Relaxed structures: CuBiTe2

In CuBiTe2, every Cu atom was replaced by Na or Au. Each began in the structure of CuBiTe2, and the atoms and the lattice relaxed within its symmetry.

NaBiTe2 (P3m1), held on the lattice of CuBiTe2, relaxed in PBE (GPAW):
{"group": "P3m1", "cell": {"a": 4.44, "c": 7.88}, "sites": [["Bi", "1c", "2/3", "1/3", 0.532], ["Na", "1b", "1/3", "2/3", 0.9914], ["Te", "1b", "1/3", "2/3", 0.3439], ["Te", "1c", "2/3", "1/3", 0.8827]]}
